Relaxed structures: SnGe

The amount of Zn in strained SnGe was varied, by putting it in place of one Ge atom in cells of 48, 32 and 20 atoms. In each cell the atoms and the lattice normal to the strained plane relaxed.

SnGe (Fmmm), under +3% of biaxial strain in the (001) plane, relaxed in PBE:
{"group": "Fmmm", "cell": {"a": 5.647, "b": 6.284, "c": 11.111}, "sites": [["Ge", "8h", 0, 0.2122, 0.5], ["Sn", "8i", 0, 0, 0.2022]]}

Zn substituting for Ge in SnGe (Fmmm), under +3% of biaxial strain in the (001) plane, 4.17% Zn, relaxed in PBE:
48
Lattice="0 0 11.1208 -7.5465 -8.4022 0 3.2397 -10.4999 5.5604" pbc="T T T"
Ge -5.039 -10.672 2.78
Ge -3.498 -8.243 2.78
Ge -5.486 -6.458 2.78
Ge -1.248 -6.452 2.78
Ge 0.294 -4.059 2.78
Ge -1.694 -2.274 2.78
Sn -1.702 -13.664 5.022
Sn -6.365 -9.481 5.032
Sn -2.157 -9.448 5.027
Sn 2.084 -9.449 5.022
Sn -2.574 -5.261 5.032
Sn -5.922 -13.657 5.053
Sn -4.029 -11.564 6.13
Sn 0.202 -11.566 6.109
Sn -0.253 -7.36 6.13
Sn -4.526 -7.32 6.077
Sn -0.71 -3.157 6.138
Sn -3.6 -15.742 6.151
Zn -5.001 -14.484 8.341
Ge -0.673 -14.547 8.341
Ge -2.595 -12.709 8.341
Ge 3.072 -10.377 8.341
Ge -5.408 -10.336 8.341
Ge -1.177 -10.328 8.341
Ge 1.039 -8.663 8.341
Ge -7.386 -8.55 8.341
Ge -3.174 -8.534 8.341
Ge -1.622 -6.121 8.341
Ge 0.632 -4.363 8.341
Ge -3.609 -4.345 8.341
Sn -3.6 -15.742 10.53
Sn -0.71 -3.157 10.543
Sn -4.029 -11.564 10.551
Sn 0.202 -11.566 10.572
Sn -0.253 -7.36 10.551
Sn -4.526 -7.32 10.604
Sn -5.922 -13.657 11.628
Sn -6.365 -9.481 11.65
Sn -2.574 -5.261 11.65
Sn -1.702 -13.664 11.659
Sn -2.157 -9.448 11.654
Sn 2.084 -9.449 11.659
Ge -2.635 -16.609 13.901
Ge -4.603 -14.841 13.901
Ge -3.051 -12.44 13.901
Ge 1.153 -12.42 13.901
Ge -0.822 -10.647 13.901
Ge 0.722 -8.239 13.901

Zn substituting for Ge in SnGe (Fmmm), under +3% of biaxial strain in the (001) plane, 6.25% Zn, relaxed in PBE:
32
Lattice="0.902 -8.4003 0 -8.4486 -0.0019 0 0 0 -11.0803" pbc="T T T"
Sn -2.59 -5.254 -10.54
Sn -6.851 -5.232 -10.461
Sn -7.275 -1.065 -10.54
Sn -3.04 -1.065 -10.537
Ge 0.707 -8.257 -8.31
Ge -3.502 -8.24 -8.31
Ge -5.474 -6.469 -8.31
Ge -1.313 -6.538 -8.31
Ge -3.936 -4.023 -8.31
Zn 0.194 -3.969 -8.31
Ge -1.712 -2.257 -8.31
Ge -5.862 -2.198 -8.31
Sn -6.851 -5.232 -6.159
Sn -2.59 -5.254 -6.081
Sn -7.275 -1.065 -6.081
Sn -3.04 -1.065 -6.084
Sn -0.237 -7.355 -5.012
Sn -4.509 -7.335 -5.011
Sn -4.934 -3.18 -5.012
Sn -0.712 -3.156 -5.013
Ge -1.614 -6.157 -2.77
Ge -5.843 -6.137 -2.77
Ge -7.825 -4.357 -2.77
Ge -3.589 -4.354 -2.77
Ge -6.273 -1.939 -2.77
Ge -2.063 -1.942 -2.77
Ge -8.277 -0.169 -2.77
Ge -4.064 -0.145 -2.77
Sn -0.237 -7.355 -0.529
Sn -4.509 -7.335 -0.529
Sn -4.934 -3.18 -0.529
Sn -0.712 -3.156 -0.527

Zn substituting for Ge in SnGe (Fmmm), under +3% of biaxial strain in the (001) plane, 10% Zn, relaxed in PBE (doubtful):
20
Lattice="6.1109 2.1015 -5.48 -6.1109 -2.1015 -5.48 -2.7887 6.2997 -5.48" pbc="T T T"
Sn -1.124 1.051 -11.505
Sn -1.609 5.224 -11.433
Sn -3.493 3.102 -10.425
Sn 0.684 3.182 -10.363
Ge -0.168 0.123 -8.22
Ge -4.429 0.165 -8.22
Ge -2.257 1.764 -8.22
Ge 2.065 1.916 -8.22
Ge -6.387 1.959 -8.22
Ge -4.856 4.363 -8.22
Ge 3.602 4.398 -8.22
Zn -0.63 4.521 -8.22
Ge -2.641 6.093 -8.22
Ge 1.7 6.217 -8.22
Sn 0.684 3.182 -6.077
Sn -3.062 -1.02 -5.982
Sn -3.493 3.102 -6.015
Sn 3.049 1.082 -4.978
Sn -1.609 5.224 -5.007
Sn -1.124 1.051 -4.935
